Crystal record: MnFePt2Ni4 (C222)

MnFePt2Ni4 was derived from FePtNi2 (I-4m2) by replacing 50% of the Fe by Mn in an ordered pattern.

How was it computed?
r2SCAN: meta-GGA DFT (our DFT code), gave the structure
HSE06: hybrid DFT (our DFT code), relaxed for itself
PBEsol: plane-wave DFT (our DFT code), relaxed for itself

Computing times, on virtual CPUs of a shared Intel Xeon server
Method | k-points | One run
r2SCAN (our DFT code) | 9×9×8 | 6.9 min on 4 CPUs
PBEsol (our DFT code) | 9×9×8 | 2.9 min on 2 CPUs
TASK (VASP) | 9×9×8 | not given
r2SCAN+rVV10 (our DFT code) | 9×9×8 | 2.9 min on 2 CPUs
HSE06 (our DFT code) | 7×7×7 | 2.7 min on 16 CPUs
PBEsol+DMFT (w2dynamics) | 8×8×6 | not given
One run is the wall time to compute the 8-atom cell from scratch, at fixed geometry with those k-points, plus any analysis of its bands, orbitals and charges, which differs between methods. DMFT's k-points and times are for primitive cells, which can have fewer atoms, and one run covers its bands and all the iterations of its loop.

r2SCAN tends to overstate a metal's moments. The formation energy's elemental references include antiferromagnetic fcc Mn. HSE06 tends to make a metal's bands too wide and its moments too large, so a GGA is often nearer to measurement. Bulk MnFePt2Ni4 was computed with parallel spins. At its relaxed geometry under PBEsol, the lower of two antiparallel starts ends within 15 meV per magnetic atom, so the true order is left open. That test may not hold for r2SCAN, which finds much larger moments.

Where are the atoms?
The crystal is orthorhombic, C222 (No. 21), with a = 5.208 Å, b = 7.333 Å, c = 5.213 Å. Its sites are Mn 2a (0, 0, 0); Fe 2c (0, 1/2, 1/2); Ni 2b (0, 1/2, 0), 2d (0, 0, 1/2), 4k (1/4, 1/4, 0.748); Pt 4k (1/4, 1/4, 0.254).

What is known of its stability?
At 0 K, r2SCAN finds it unstable, with imaginary vibration at the zone centre (down to 67i cm⁻¹), though PBEsol finds no imaginary vibration at the zone centre. Its r2SCAN energy of mixing from FePtNi2 and MnPtNi2 in the I-4m2 structure is −4 meV/atom.

What does the calculation predict?
Property | r2SCAN | HSE06 | PBEsol
Formation energy (eV/atom) | −0.254 | −0.408 | −0.145
Spin moment per atom (μB) | 1.32 | 1.44 | 1.08
Volume per atom (Å³) | 12.44 | 13.10 | 11.99
Bulk modulus (GPa) | n/a | n/a | 210

It has no band gap in r2SCAN, and the states at the Fermi level are mainly Ni d. It has none in HSE06 either. The machine-learned potential PET-OMat-S disagrees on the bulk modulus, giving 44 GPa. Dynamical mean-field theory (PBEsol+DMFT in w2dynamics; U = 6.6 eV and J = 0.82 eV on Fe d; U = 6 eV and J = 0.76 eV on Mn d; U = 8.5 eV and J = 0.93 eV on Ni d) describes the paramagnet at 600 K. Such results depend on U and J. The paramagnet is a bad metal, in which d electrons of Mn and Fe scatter too strongly to form quasiparticles, so it has no mass enhancement. It has unscreened d moments of up to 3.6 μB.